Relaxed structures from a DFT study of N on O's site in TiO2 (I41/amd)

They can include metastable forms and reference structures, such as a clean host or a free molecule. Learned potentials proposed many of the starting structures, and made any amorphous part.

A periodic cell (NO95Ti48, charge +1), relaxed in r2SCAN:
144
Lattice="0 -7.5551 9.58 0 7.5551 9.58 -11.3326 -7.5551 0" pbc="T T T"
O -3.626 -2.768 0.796
Ti -7.595 -4.739 1.196
O -1.603 -0.167 1.364
O -5.677 -4.657 1.586
O -3.625 -0.923 3.029
O -7.579 -4.708 3.169
O -3.792 -4.712 3.179
O -0.004 -1.068 3.157
Ti -9.418 -8.51 3.623
Ti -9.48 -4.734 3.575
Ti -5.683 -4.707 3.568
Ti -5.634 -0.937 3.577
Ti -1.813 -0.883 3.691
O -9.483 -6.625 4
O -5.688 -6.597 3.982
O -5.615 -2.809 3.973
O -1.903 -2.822 3.999
O -1.863 0.985 4.035
O -5.631 -0.937 5.547
O -9.455 -8.508 5.58
O -9.447 -4.73 5.569
O -5.692 -4.698 5.559
O -1.887 -4.718 5.58
O -1.859 -0.925 5.577
O -1.916 2.862 5.609
Ti -9.451 -10.406 5.995
Ti -9.456 -6.606 5.987
Ti -5.696 -6.59 5.965
Ti -1.875 -2.858 5.987
Ti -9.434 -2.846 5.978
Ti -5.657 -2.825 5.981
Ti -1.892 1.002 6.021
O -11.331 -10.413 6.407
O -7.574 -6.607 6.387
O -3.805 -6.567 6.367
O -7.546 -2.808 6.38
O -3.763 -2.808 6.391
O -0.005 0.948 6.407
O -3.776 0.954 6.398
O 0 4.71 6.387
O -9.451 -10.415 7.983
O -9.447 -6.638 7.979
O -5.69 -6.591 7.953
O -1.925 -6.634 7.951
O -9.431 -2.892 7.961
O -1.873 -2.874 7.982
O -5.661 -2.824 7.962
O -5.67 0.945 7.963
O -1.891 0.955 7.995
O -1.881 4.753 7.975
Ti -3.817 -6.556 8.347
Ti -11.324 -10.451 8.421
Ti -7.558 -10.402 8.388
Ti -11.331 -6.656 8.392
Ti -7.568 -6.614 8.385
Ti -11.325 -2.889 8.357
Ti -7.551 -2.839 8.375
Ti -3.769 -2.805 8.373
Ti -7.574 0.941 8.37
Ti -3.793 0.967 8.39
O -11.323 -8.552 8.792
O -7.552 -8.506 8.796
O -3.802 -8.46 8.754
O -11.308 -4.758 8.787
O -7.55 -4.727 8.794
O -3.777 -4.689 8.776
O -11.181 -0.997 8.77
O -7.556 -0.951 8.784
O -3.758 -0.921 8.784
O -3.792 2.865 8.795
O -11.259 -12.383 8.871
O -3.902 -6.548 10.336
O -7.617 -10.4 10.379
O -7.565 -6.617 10.376
O -0.042 -2.877 10.39
O -7.586 -2.828 10.367
O -3.814 -2.802 10.359
O -7.499 0.942 10.358
O -0.011 0.904 10.371
O -3.807 0.969 10.371
O -0.141 4.673 10.363
N -0.594 -6.784 10.473
Ti -3.88 -8.412 10.709
Ti -11.177 -1.06 10.749
Ti -7.604 -8.508 10.768
Ti -0.106 -4.813 10.816
Ti -7.585 -4.72 10.777
Ti -3.834 -4.672 10.778
Ti -0.015 -1.002 10.78
Ti -7.501 -0.941 10.763
Ti -3.771 -0.915 10.773
Ti -0.024 2.773 10.779
Ti -3.786 2.873 10.774
O -5.656 -8.521 11.141
O -9.501 -12.435 11.173
O -9.449 -8.511 11.19
O -9.468 -4.711 11.182
O -5.703 -4.667 11.196
O -1.96 -4.635 11.217
O -5.659 -0.945 11.19
O -1.894 -0.943 11.185
O -9.399 -0.843 11.18
O -1.903 2.78 11.19
O -7.516 -8.493 12.756
O -7.578 -4.751 12.77
O -3.814 -4.717 12.778
O -0.038 -4.703 12.787
O -7.553 -0.965 12.77
O 0 -0.962 12.768
O -3.78 -0.928 12.764
O -0.014 2.831 12.766
Ti -9.44 -8.503 13.183
Ti -9.465 -4.735 13.181
Ti -5.699 -4.712 13.183
Ti -1.94 -4.676 13.194
Ti -5.659 -0.941 13.187
Ti -1.889 -0.924 13.171
Ti -1.905 2.851 13.168
O -9.438 -10.396 13.564
O -9.459 -6.623 13.581
O -5.621 -6.617 13.56
O -9.429 -2.846 13.585
O -5.673 -2.828 13.593
O -1.913 -2.812 13.592
O -1.898 0.952 13.575
O -9.452 -8.511 15.157
O -9.458 -4.737 15.167
O -5.688 -4.722 15.165
O -5.672 -0.933 15.162
O -1.905 -0.931 15.161
Ti -9.456 -6.623 15.585
Ti -5.668 -6.605 15.568
Ti -5.673 -2.825 15.58
Ti -1.896 -2.802 15.581
Ti -1.91 0.948 15.558
O -7.559 -6.633 15.962
O -7.56 -2.832 15.984
O -3.785 -2.818 15.984
O -0.024 0.916 15.982
O -9.452 -6.625 17.559
O -5.668 -2.826 17.573
Ti -3.771 -2.805 17.967
Ti -0.059 0.866 17.956
O -7.566 -4.728 18.364

A periodic cell (NO95Ti48, charge +3, atomic moments summing to 1.5 μB), relaxed in r2SCAN:
144
Lattice="0 -7.5551 9.58 0 7.5551 9.58 -11.3326 -7.5551 0" pbc="T T T"
O -3.702 -2.82 0.795
N -10.572 -6.435 1.015
Ti -7.36 -4.766 1.13
O -9.699 -5.584 1.311
O -5.632 -4.671 1.565
O -1.844 -0.79 1.591
O -7.713 -4.73 3.018
O -11.313 -8.526 3.201
O -3.811 -4.717 3.184
O -3.764 -0.946 3.168
Ti -9.407 -8.525 3.613
Ti -5.676 -4.715 3.602
Ti -1.882 -0.921 3.586
Ti -9.476 -4.733 3.772
O -9.475 -6.627 4.03
O -5.726 -6.597 3.975
O -5.723 -2.842 3.978
O -1.895 -2.82 3.987
O -1.838 0.967 3.994
O -5.715 -4.717 5.548
O -9.441 -8.52 5.605
O -9.464 -4.719 5.619
O -1.9 -4.709 5.578
O -5.653 -0.955 5.56
O -1.904 -0.931 5.573
O -1.893 2.849 5.577
Ti -9.44 -10.411 5.997
Ti -9.449 -6.673 6.02
Ti -5.705 -6.614 5.975
Ti -9.448 -2.766 6.012
Ti -5.686 -2.822 5.982
Ti -1.926 -2.819 5.974
Ti -5.636 0.932 5.964
Ti -1.895 0.941 5.987
O -7.575 -6.617 6.397
O -3.814 -6.579 6.374
O -7.575 -2.834 6.398
O -3.797 -2.842 6.384
O -0.016 -2.824 6.391
O -0.007 0.949 6.399
O -3.771 0.955 6.384
O -0.014 4.755 6.416
O -9.471 -10.453 7.979
O -9.457 -6.632 7.989
O -5.688 -6.616 7.962
O -1.917 -6.618 7.955
O -9.468 -2.779 7.995
O -5.681 -2.837 7.965
O -1.906 -2.838 7.97
O -5.654 0.926 7.957
O -1.895 0.961 7.973
O -1.894 4.769 7.981
Ti -0.022 -2.781 8.323
Ti -7.574 -10.41 8.383
Ti -7.558 -6.632 8.396
Ti -3.806 -6.61 8.378
Ti -7.561 -2.853 8.386
Ti -3.798 -2.827 8.377
Ti -7.524 0.901 8.358
Ti -3.781 0.946 8.387
Ti -0.015 0.974 8.356
Ti -0.021 4.749 8.365
O -7.565 -8.531 8.796
O -3.797 -8.491 8.784
O -7.589 -4.74 8.785
O -3.81 -4.719 8.784
O -7.564 -0.963 8.782
O -3.777 -0.942 8.787
O -0.022 -0.938 8.779
O -3.774 2.841 8.792
O -0.005 2.872 8.788
O -0.113 -4.774 8.861
O -0.028 6.729 8.91
O -7.708 -10.446 10.379
O -11.262 -10.33 10.382
O -7.548 -6.633 10.373
O -3.837 -6.605 10.361
O -7.543 -2.857 10.365
O -3.775 -2.836 10.364
O -7.458 0.905 10.353
O -3.781 0.95 10.371
O -0.012 0.966 10.356
O -0.027 4.711 10.399
Ti -3.893 -4.716 10.749
Ti -7.563 -8.533 10.774
Ti -3.768 -8.483 10.771
Ti -11.322 -4.75 10.793
Ti -7.584 -4.746 10.767
Ti -0.247 -4.493 10.773
Ti -11.303 -1.091 10.833
Ti -7.518 -0.979 10.775
Ti -3.773 -0.943 10.771
Ti -0.001 -0.865 10.799
Ti -3.701 2.842 10.756
O -5.669 -8.562 11.163
O -9.451 -8.462 11.189
O -1.961 -4.773 11.162
O -9.456 -4.725 11.184
O -5.7 -4.718 11.193
O -9.413 -1.006 11.195
O -5.651 -0.986 11.189
O -1.883 -0.957 11.181
O -1.879 2.823 11.194
O -11.272 -12.182 12.672
O -7.556 -8.499 12.758
O -7.569 -4.726 12.766
O -3.787 -4.707 12.772
O -7.545 -0.943 12.77
O -3.774 -0.925 12.767
O -0.001 -0.917 12.765
O -0.008 2.834 12.767
Ti -5.666 -8.503 13.149
Ti -9.438 -8.493 13.167
Ti -9.452 -4.725 13.179
Ti -5.702 -4.716 13.2
Ti -1.954 -4.706 13.22
Ti -5.652 -0.949 13.177
Ti -1.893 -0.932 13.173
Ti -1.903 2.846 13.192
O -9.443 -10.373 13.601
O -9.432 -6.607 13.581
O -5.659 -6.615 13.564
O -9.437 -2.842 13.591
O -5.674 -2.832 13.59
O -1.877 -2.823 13.575
O -1.905 0.956 13.575
O -9.457 -8.482 15.171
O -9.449 -4.725 15.165
O -5.679 -4.724 15.162
O -5.664 -0.938 15.159
O -1.914 -0.933 15.16
Ti -9.386 -6.598 15.553
Ti -5.675 -2.83 15.576
Ti -1.913 -2.805 15.575
Ti -1.967 0.956 15.55
O -0.009 0.954 15.943
O -7.536 -6.635 15.952
O -7.565 -2.836 15.984
O -3.788 -2.835 15.98
O -9.435 -6.588 17.535
O -5.678 -2.839 17.572
Ti -0.004 0.966 17.79
Ti -3.797 -2.819 17.968
O -7.531 -4.754 18.344

A periodic cell (NO95Ti48, atomic moments summing to 0.7 μB), relaxed in r2SCAN:
144
Lattice="0 -7.5551 9.58 0 7.5551 9.58 -11.3326 -7.5551 0" pbc="T T T"
O -3.765 -2.83 0.795
Ti -7.55 -4.727 1.197
O -5.666 -4.716 1.605
O -1.886 -0.909 1.598
O -7.558 -4.719 3.183
O -3.781 -4.728 3.187
O 0 -1.023 3.208
O -3.775 -0.949 3.184
Ti -9.448 -8.497 3.599
Ti -9.448 -4.717 3.598
Ti -5.668 -4.721 3.594
Ti -1.886 -0.95 3.598
Ti -5.665 -0.946 3.594
O -9.467 -6.608 3.995
O -5.67 -6.611 3.999
O -5.665 -2.834 4.001
O -1.91 -2.84 4
O -1.863 0.941 3.996
O -9.436 -8.496 5.579
O -9.436 -4.72 5.579
O -5.667 -4.722 5.582
O -1.89 -4.726 5.585
O -5.668 -0.945 5.582
O -1.899 -0.947 5.579
O -1.899 2.829 5.58
Ti -9.442 -10.388 5.987
Ti -9.441 -6.608 5.986
Ti -5.664 -6.611 5.987
Ti -9.441 -2.828 5.987
Ti -5.666 -2.834 5.99
Ti -1.892 -2.839 5.987
Ti -5.669 0.944 5.987
Ti -1.892 0.941 5.986
O -7.553 -6.61 6.392
O -3.776 -6.61 6.399
O -7.553 -2.832 6.398
O -3.78 -2.834 6.398
O -0.001 -2.825 6.385
O -3.78 0.944 6.392
O 0 0.945 6.386
O 0 4.714 6.385
O -9.442 -10.385 7.972
O -9.44 -6.612 7.969
O -5.666 -6.612 7.975
O -1.885 -6.612 7.991
O -9.442 -2.84 7.972
O -5.666 -2.835 7.98
O -1.891 -2.831 7.972
O -5.666 0.943 7.975
O -1.892 0.943 7.969
O -1.891 4.716 7.971
Ti -7.556 -10.391 8.385
Ti -7.554 -6.614 8.382
Ti -3.78 -6.608 8.383
Ti -0.001 -6.612 8.394
Ti -7.556 -2.837 8.385
Ti -3.777 -2.83 8.385
Ti 0 -2.827 8.374
Ti -7.553 0.941 8.382
Ti -3.779 0.947 8.382
Ti 0 0.944 8.37
Ti 0 4.714 8.374
O -11.33 -12.263 8.787
O -11.331 -8.49 8.777
O -7.552 -8.502 8.792
O -3.776 -8.498 8.79
O -11.331 -4.733 8.777
O -7.552 -4.725 8.792
O -3.777 -4.72 8.79
O -11.33 -0.959 8.786
O -7.554 -0.948 8.79
O -3.778 -0.942 8.792
O -3.778 2.835 8.792
O -7.571 -10.393 10.375
O -7.55 -6.614 10.37
O -3.795 -6.609 10.371
O -7.569 -2.835 10.375
O -3.765 -2.833 10.375
O -0.003 -2.794 10.358
O -7.541 0.941 10.37
O -3.785 0.946 10.37
O -0.001 0.944 10.363
O -0.004 4.68 10.358
N -0.004 -6.612 10.475
Ti -7.557 -8.502 10.78
Ti -3.782 -8.496 10.777
Ti -7.557 -4.727 10.78
Ti -3.782 -4.721 10.778
Ti 0 -4.674 10.795
Ti -7.55 -0.947 10.777
Ti -3.776 -0.941 10.78
Ti -0.001 -0.931 10.779
Ti -3.776 2.834 10.78
Ti 0 2.818 10.779
Ti 0.001 6.56 10.796
O -9.447 -12.312 11.178
O -9.442 -8.488 11.19
O -5.667 -8.506 11.185
O -1.886 -4.757 11.179
O -9.442 -4.733 11.19
O -5.667 -4.716 11.186
O -5.666 -0.95 11.185
O -9.447 -0.911 11.178
O -1.891 -0.932 11.19
O -1.891 2.82 11.19
O -7.552 -8.496 12.767
O -7.553 -4.728 12.767
O -3.775 -4.72 12.764
O 0 -4.645 12.788
O -7.558 -0.948 12.763
O -3.781 -0.94 12.767
O 0 -0.947 12.77
O 0 2.833 12.771
Ti -9.443 -8.495 13.176
Ti -9.443 -4.721 13.176
Ti -5.665 -4.722 13.174
Ti -1.886 -4.725 13.178
Ti -5.668 -0.946 13.174
Ti -1.89 -0.947 13.176
Ti -1.89 2.828 13.176
O -9.42 -10.382 13.581
O -9.439 -6.609 13.586
O -5.661 -6.611 13.579
O -9.421 -2.835 13.581
O -5.666 -2.834 13.581
O -1.91 -2.833 13.58
O -1.892 0.941 13.586
O -9.446 -8.496 15.166
O -9.446 -4.72 15.166
O -5.668 -4.723 15.162
O -5.667 -0.945 15.162
O -1.889 -0.947 15.166
Ti -9.45 -6.608 15.573
Ti -5.667 -2.834 15.57
Ti -1.892 -2.834 15.566
Ti -1.883 0.941 15.572
O -7.557 -6.611 15.979
O -7.553 -2.834 15.978
O -3.78 -2.832 15.978
O -0.001 0.945 15.962
O -9.447 -6.612 17.57
O -5.666 -2.834 17.56
Ti -3.777 -2.832 17.965
O -7.554 -4.725 18.37

A periodic cell (NO95Ti48, charge +2, atomic moments summing to 0.7 μB), relaxed in r2SCAN:
144
Lattice="0 -7.5551 9.58 0 7.5551 9.58 -11.3326 -7.5551 0" pbc="T T T"
O -3.745 -2.823 0.798
Ti -7.549 -4.725 1.208
O -5.669 -4.712 1.606
O -1.855 -0.843 1.585
O -7.528 -4.733 3.212
O -3.777 -4.713 3.182
O -0.002 -0.964 3.179
O -3.759 -0.945 3.174
Ti -9.451 -8.487 3.602
Ti -5.643 -4.716 3.609
Ti -5.652 -0.946 3.59
Ti -1.886 -0.922 3.597
Ti -9.365 -4.724 3.664
O -9.457 -6.603 4.015
O -5.666 -6.61 4.001
O -5.649 -2.828 4.006
O -1.886 -2.828 3.993
O -1.879 0.947 4.014
O -9.452 -8.497 5.586
O -9.397 -4.714 5.625
O -5.664 -4.716 5.587
O -1.88 -4.724 5.567
O -5.651 -0.944 5.579
O -1.881 -0.943 5.587
O -1.936 2.839 5.622
Ti -9.447 -10.396 5.977
Ti -9.428 -6.615 6.002
Ti -5.684 -6.611 5.98
Ti -9.409 -2.818 5.994
Ti -5.649 -2.826 5.994
Ti -1.887 -2.838 5.97
Ti -5.646 0.942 5.975
Ti -1.903 0.937 6.001
O -7.554 -6.619 6.402
O -3.796 -6.597 6.378
O -11.331 -2.834 6.391
O -7.536 -2.813 6.408
O -3.756 -2.823 6.409
O -0.001 -2.799 6.385
O -3.778 0.936 6.4
O 0 0.981 6.39
O -1.884 -6.655 7.909
O -9.487 -10.493 7.993
O -9.444 -6.588 7.981
O -5.663 -6.618 7.981
O -1.848 -2.936 7.994
O -9.439 -2.831 7.98
O -5.649 -2.838 7.988
O -5.667 0.936 7.98
O -1.89 0.969 7.979
O -1.893 4.718 7.978
Ti -11.327 -2.897 8.317
Ti 0.001 1.023 8.332
Ti -7.569 -10.401 8.392
Ti -7.543 -6.614 8.394
Ti -3.779 -6.605 8.379
Ti -7.535 -2.831 8.391
Ti -3.764 -2.84 8.391
Ti -0.004 -2.617 8.352
Ti -7.543 0.945 8.378
Ti -3.785 0.945 8.394
O -0.002 -0.878 8.733
O -7.596 -8.509 8.784
O -3.778 -8.493 8.789
O -7.545 -4.72 8.792
O -3.758 -4.729 8.796
O -3.737 -0.95 8.784
O -7.549 -0.941 8.791
O -3.789 2.838 8.792
O 0.001 2.843 8.81
O -0.003 6.533 8.819
O -11.322 -12.765 9.153
N -0.007 -6.195 10.124
O -0.001 -2.775 10.291
O -7.556 -10.393 10.374
O -7.549 -6.613 10.371
O -3.762 -6.598 10.368
O -7.592 -2.825 10.379
O -3.784 -2.835 10.374
O -3.787 0.945 10.371
O -0.003 0.94 10.361
O -7.576 0.955 10.37
O -0.002 4.684 10.418
Ti -7.542 -8.504 10.771
Ti -3.773 -8.487 10.771
Ti -7.552 -4.72 10.768
Ti -3.793 -4.721 10.787
Ti -7.566 -0.936 10.772
Ti -3.797 -0.945 10.772
Ti -0.006 -0.89 10.836
Ti -3.789 2.838 10.767
Ti -0.003 2.778 10.833
Ti -0.001 6.448 10.784
Ti -0.005 -4.468 11.099
O -9.444 -8.504 11.181
O -5.654 -8.493 11.175
O -9.446 -4.735 11.182
O -5.669 -4.711 11.186
O -1.893 -0.95 11.179
O -5.683 -0.937 11.176
O -9.481 -0.845 11.162
O -1.891 2.821 11.182
O -9.442 -12.226 11.269
O -1.895 -4.666 11.264
O -7.539 -8.508 12.756
O -7.561 -4.711 12.763
O -3.81 -4.738 12.789
O -3.796 -0.951 12.756
O -0.003 -0.964 12.762
O -7.578 -0.944 12.754
O -0.002 2.812 12.773
O -0.003 -4.629 12.944
Ti -9.414 -8.511 13.163
Ti -9.435 -4.712 13.165
Ti -5.697 -4.713 13.19
Ti -1.976 -4.713 13.246
Ti -1.923 -0.95 13.169
Ti -5.685 -0.943 13.171
Ti -1.905 2.847 13.162
O -9.413 -6.613 13.543
O -1.922 0.94 13.542
O -9.401 -10.38 13.597
O -5.672 -6.611 13.58
O -9.453 -2.826 13.573
O -5.686 -2.826 13.585
O -1.939 -2.828 13.595
O -9.415 -8.498 15.15
O -9.452 -4.721 15.147
O -1.913 -0.946 15.149
O -5.668 -4.715 15.165
O -5.684 -0.943 15.158
Ti -9.376 -6.61 15.504
Ti -1.952 0.952 15.509
Ti -5.684 -2.825 15.574
Ti -1.923 -2.817 15.58
O -11.33 -6.673 15.835
O -7.534 -6.593 15.958
O -7.578 -2.823 15.989
O -3.799 -2.812 15.986
O -9.444 -6.666 17.491
O -5.685 -2.838 17.569
Ti -11.325 -6.87 17.699
Ti -3.795 -2.827 17.97
O -7.575 -4.733 18.377

A periodic cell (NO95Ti48, charge +5), relaxed in r2SCAN:
144
Lattice="0 -7.5551 9.58 0 7.5551 9.58 -11.3326 -7.5551 0" pbc="T T T"
O -3.641 -2.795 0.81
Ti -7.481 -4.725 1.181
O -5.656 -4.65 1.608
O -3.65 -0.95 3.043
O -0.152 -0.983 3.065
O -7.583 -4.723 3.194
O -3.783 -4.728 3.196
Ti -9.411 -8.497 3.623
Ti -9.42 -4.734 3.626
Ti -5.655 -4.721 3.61
Ti -5.693 -0.959 3.619
Ti -1.911 -0.962 3.818
O -9.568 -6.616 3.986
O -5.688 -6.617 3.981
O -1.901 -2.859 4.049
O -5.624 -2.829 4.001
O -1.886 0.938 4.085
O -9.45 -8.503 5.569
O -9.453 -4.728 5.566
O -5.686 -4.723 5.575
O -1.885 -4.749 5.612
O -5.643 -0.951 5.562
O -1.898 -0.971 5.67
O -1.898 2.844 5.673
Ti -9.417 -10.4 5.994
Ti -9.457 -6.616 5.993
Ti -5.73 -6.616 5.959
Ti -1.907 -2.927 6.043
Ti -9.42 -2.825 5.99
Ti -5.664 -2.849 6.002
Ti -5.622 0.935 5.98
Ti -1.905 0.936 6.086
O -11.328 -10.405 6.417
O -7.589 -6.616 6.377
O -3.818 -6.617 6.37
O -11.325 -2.841 6.416
O -7.553 -2.843 6.396
O -3.776 -2.849 6.418
O -3.767 0.935 6.424
O -0.011 0.935 6.418
O -5.708 -6.611 7.943
O -9.445 -10.429 7.982
O -9.451 -6.62 7.975
O -1.904 -6.609 7.975
O -1.872 -2.91 8.009
O -9.445 -2.795 7.984
O -5.665 -2.845 7.994
O -5.653 0.94 7.969
O -1.891 0.938 8.029
O -1.868 4.795 8.009
Ti -11.319 -10.364 8.337
Ti -3.844 -6.611 8.339
Ti -11.312 -2.889 8.341
Ti -7.547 -10.398 8.393
Ti -11.319 -6.627 8.364
Ti -7.569 -6.615 8.396
Ti -7.547 -2.834 8.393
Ti -3.776 -2.838 8.399
Ti -7.526 0.942 8.391
Ti -3.8 0.941 8.436
O -7.578 -8.505 8.799
O -3.793 -8.492 8.772
O -11.328 -4.712 8.792
O -7.587 -4.724 8.799
O -3.794 -4.735 8.777
O -3.78 -0.961 8.816
O 0.001 -0.968 8.798
O -7.531 -0.944 8.796
O -3.777 2.841 8.813
O -11.274 -12.393 8.901
O -11.267 -0.817 8.913
O -4.046 -6.615 10.323
O -7.635 -10.402 10.375
O -11.316 -6.615 10.367
O -7.56 -6.614 10.384
O -3.644 -2.881 10.394
O -7.623 -2.826 10.375
O -0.048 -2.798 10.414
O -7.49 0.942 10.375
O -3.812 0.94 10.4
O -0.056 4.675 10.406
N -1.183 -6.596 10.597
Ti -4.004 -8.489 10.731
Ti -4.005 -4.739 10.739
Ti -11.151 -12.068 10.775
Ti -7.652 -8.51 10.761
O -1.763 -7.692 10.832
O -1.783 -5.514 10.838
Ti -7.654 -4.72 10.761
Ti -11.151 -1.166 10.773
Ti -3.762 -0.964 10.785
Ti -7.479 -0.947 10.76
Ti -0.031 -0.879 10.822
Ti -3.764 2.846 10.783
Ti -0.033 2.759 10.824
O -9.432 -12.389 11.163
O -5.732 -8.611 11.17
O -9.474 -8.512 11.202
O -9.475 -4.712 11.202
O -5.733 -4.627 11.174
O -5.655 -1.023 11.19
O -1.89 -0.914 11.203
O -9.429 -0.849 11.168
O -1.891 2.79 11.201
O -3.652 -4.721 12.631
O -0.142 -4.695 12.651
O -7.548 -8.494 12.784
O -7.551 -4.735 12.785
O -7.581 -0.953 12.779
O -3.78 -0.955 12.78
O -0.012 -0.918 12.783
O -0.014 2.795 12.78
Ti -9.454 -8.505 13.197
Ti -9.457 -4.718 13.198
Ti -5.699 -4.719 13.201
Ti -5.646 -0.962 13.193
Ti -1.9 -0.942 13.189
Ti -1.909 2.815 13.189
Ti -1.911 -4.714 13.404
O -5.565 -6.617 13.548
O -9.501 -10.404 13.568
O -9.431 -6.613 13.577
O -5.626 -2.852 13.585
O -9.505 -2.823 13.568
O -1.89 -2.824 13.627
O -1.925 0.936 13.602
O -5.645 -4.731 15.144
O -9.423 -8.508 15.162
O -9.422 -4.72 15.162
O -5.68 -0.956 15.158
O -1.888 -0.934 15.193
Ti -9.341 -6.614 15.541
Ti -5.661 -2.832 15.586
Ti -1.9 -2.755 15.629
Ti -1.972 0.937 15.573
O -11.322 -6.62 15.914
O -7.512 -6.622 15.951
O -7.549 -2.838 15.977
O -3.772 -2.839 15.998
O -9.407 -6.601 17.526
O -5.663 -2.829 17.576
Ti -11.308 -6.615 17.733
Ti -3.774 -2.833 17.978
O -7.525 -4.728 18.374

A periodic cell (NO95Ti48, charge +4, atomic moments summing to 0.8 μB), relaxed in r2SCAN:
144
Lattice="0 -7.5551 9.58 0 7.5551 9.58 -11.3326 -7.5551 0" pbc="T T T"
O -3.709 -2.826 0.793
N -10.166 -6.633 0.989
Ti -7.395 -4.756 1.142
O -9.581 -5.488 1.381
O -5.641 -4.641 1.58
O -1.878 -0.811 1.578
O -11.254 -8.571 3.127
O -7.671 -4.715 3.058
O -3.802 -4.743 3.188
O -3.75 -0.96 3.176
Ti -5.672 -4.718 3.6
Ti -5.669 -0.958 3.592
Ti -1.897 -0.949 3.619
Ti -9.44 -8.496 3.759
Ti -9.445 -4.733 3.765
O -5.766 -6.612 3.967
O -5.701 -2.847 3.993
O -1.874 -2.837 3.99
O -1.8 0.939 3.99
O -9.472 -6.612 4.08
O -9.43 -8.515 5.63
O -9.429 -4.711 5.634
O -5.685 -4.727 5.556
O -1.894 -4.727 5.579
O -5.635 -0.955 5.562
O -1.866 -0.951 5.566
O -1.867 2.828 5.568
Ti -5.603 0.94 5.941
Ti -9.426 -10.455 6.011
Ti -5.687 -6.614 5.981
Ti -1.903 -2.85 5.986
Ti -9.425 -2.77 6.011
Ti -5.662 -2.831 5.992
Ti -1.871 0.938 5.987
Ti -9.424 -6.615 6.071
O -11.33 -10.407 6.41
O -11.317 -6.615 6.416
O -7.556 -6.614 6.418
O -3.798 -6.612 6.374
O -11.33 -2.819 6.409
O -7.552 -2.829 6.403
O -3.774 -2.84 6.395
O -3.738 0.94 6.374
O -5.622 0.941 7.928
O -9.455 -10.448 7.985
O -9.437 -6.614 8.021
O -5.664 -6.613 7.966
O -1.891 -6.615 7.954
O -1.878 -2.873 7.981
O -9.454 -2.78 7.987
O -5.663 -2.834 7.983
O -1.876 0.944 7.975
O -1.879 4.751 7.979
Ti -0.003 -2.822 8.342
Ti -7.484 0.94 8.318
Ti -0.003 4.711 8.343
Ti -7.552 -10.395 8.384
Ti -7.522 -6.613 8.421
Ti -3.777 -6.612 8.378
Ti -7.552 -2.833 8.384
Ti -3.78 -2.838 8.386
Ti -3.76 0.944 8.385
Ti -0.005 0.943 8.37
O -7.545 -8.514 8.803
O -3.783 -8.498 8.787
O -7.545 -4.713 8.804
O -3.781 -4.728 8.788
O -0.005 -0.972 8.797
O -7.536 -0.938 8.753
O -3.755 -0.948 8.793
O -3.76 2.834 8.793
O -0.001 2.855 8.798
O -0.039 -4.834 8.904
O -0.039 6.71 8.892
O -7.309 0.942 10.301
O -11.258 -10.372 10.414
O -7.706 -10.435 10.379
O -7.528 -6.614 10.391
O -3.844 -6.613 10.366
O -11.272 -2.851 10.414
O -7.7 -2.792 10.379
O -3.72 -2.844 10.372
O -3.782 0.942 10.375
O -0.021 0.942 10.367
Ti -7.4 -0.919 10.72
Ti -7.57 -8.52 10.775
Ti -3.83 -8.498 10.761
Ti -11.319 -8.445 10.807
Ti -11.319 -4.778 10.804
Ti -7.57 -4.712 10.776
Ti -3.833 -4.73 10.76
Ti -0.133 -4.542 10.795
Ti -3.72 -0.952 10.764
Ti -3.719 2.836 10.764
Ti -0.128 6.435 10.791
O -9.555 -0.225 10.959
O -5.674 -8.572 11.173
O -9.449 -8.463 11.189
O -9.449 -4.758 11.188
O -1.884 -4.844 11.16
O -5.675 -4.655 11.174
O -5.641 -1.024 11.161
O -1.875 -0.964 11.19
O -1.876 2.839 11.192
O -7.663 -0.958 12.644
O -11.253 -12.208 12.71
O -7.55 -8.508 12.763
O -7.552 -4.721 12.764
O -3.753 -4.718 12.759
O -3.801 -0.93 12.768
O -0.001 -0.935 12.772
O -0.001 2.818 12.772
Ti -9.435 -8.498 13.171
Ti -9.437 -4.729 13.17
Ti -5.671 -4.714 13.174
Ti -1.902 -4.73 13.2
Ti -5.672 -0.953 13.178
Ti -1.898 -0.949 13.187
Ti -1.897 2.823 13.188
O -5.641 -6.614 13.544
O -9.437 -10.381 13.601
O -9.423 -6.612 13.571
O -9.438 -2.841 13.597
O -5.7 -2.825 13.573
O -1.875 -2.842 13.57
O -1.898 0.938 13.576
O -5.636 -4.718 15.142
O -5.683 -0.944 15.136
O -9.434 -8.489 15.166
O -9.435 -4.735 15.165
O -1.896 -0.952 15.159
Ti -9.363 -6.613 15.541
Ti -5.662 -2.841 15.571
Ti -1.903 -2.829 15.567
Ti -1.944 0.937 15.557
O -11.32 -6.614 15.937
O -7.504 -6.613 15.921
O -7.553 -2.842 15.983
O -3.775 -2.833 15.975
O -9.4 -6.611 17.507
O -5.664 -2.837 17.564
Ti -11.296 -6.613 17.782
Ti -3.78 -2.829 17.965
O -7.537 -4.734 18.334
